Computed properties of CoPtCu (I4mm)

This crystal was modelled from CoNiCu (I4mm; itself made from Ni by substitution) by replacing Ni by Pt.

How was it computed?
PBE: plane-wave DFT (VASP), gave the structure
MACE-MPA-0: machine-learned potential, relaxed for itself

Computing times, on virtual CPUs of a shared server
Method | k-points | One run
PBE (VASP) | 15×15×15 | 3.5 min on 1 CPU
LAK (VASP) | 15×15×15 | 8.3 min on 4 CPUs
MACE-MPA-0 | n/a | under 1 s on 1 CPU
One run is the wall time to compute the 3-atom cell from scratch, at fixed geometry with those k-points, plus any analysis of its bands, orbitals and charges, which differs between methods.

The plasma energy is the unscreened one, from the bands' slopes on the Fermi surface, which was sampled on a fine grid of its own, and not on the k-mesh. It is not the plasmon's energy, which is shifted by transitions between bands. Among metals that have been measured, Drude fits to optical data mostly come within 10% of such values for simple and noble metals. They are up to about 40% lower for transition metals and their compounds, and lower still for strongly correlated ones. The mean over directions is a root mean square. Spin-orbit coupling can matter with Pt: in tests on metals with 5d elements, it lowered the plasma energy by 5% typically and 17% at most. Bulk CoPtCu was computed with parallel spins. At its relaxed geometry under PBE, the lower of two antiparallel starts ends about 30 meV per magnetic atom higher, and no other order was tried.

What does the calculation predict?
Formation energy (eV/atom): PBE gives −0.005, MACE-MPA-0 gives −0.001
Spin moment per atom (μB): PBE gives 0.71
Volume per atom (Å³): PBE gives 13.04, MACE-MPA-0 gives 13.11
Drude plasma energy (mean over directions), in eV: PBE gives 5.97

It has no band gap in PBE, and the states at the Fermi level are mainly Co d.

What is known of its stability?
At 0 K, MACE-MPA-0 finds no imaginary vibration in a supercell of 48 atoms.

Where are the atoms?
data_CoPtCu
_symmetry_space_group_name_H-M 'I4mm'
_symmetry_Int_Tables_number 107
_cell_length_a 2.708
_cell_length_b 2.708
_cell_length_c 10.671
_cell_angle_alpha 90
_cell_angle_beta 90
_cell_angle_gamma 90
loop_
_atom_site_label
_atom_site_fract_x
_atom_site_fract_y
_atom_site_fract_z
Co1 0 0 0.6641
Pt1 0 0 0.3294
Cu1 0 0 0.0065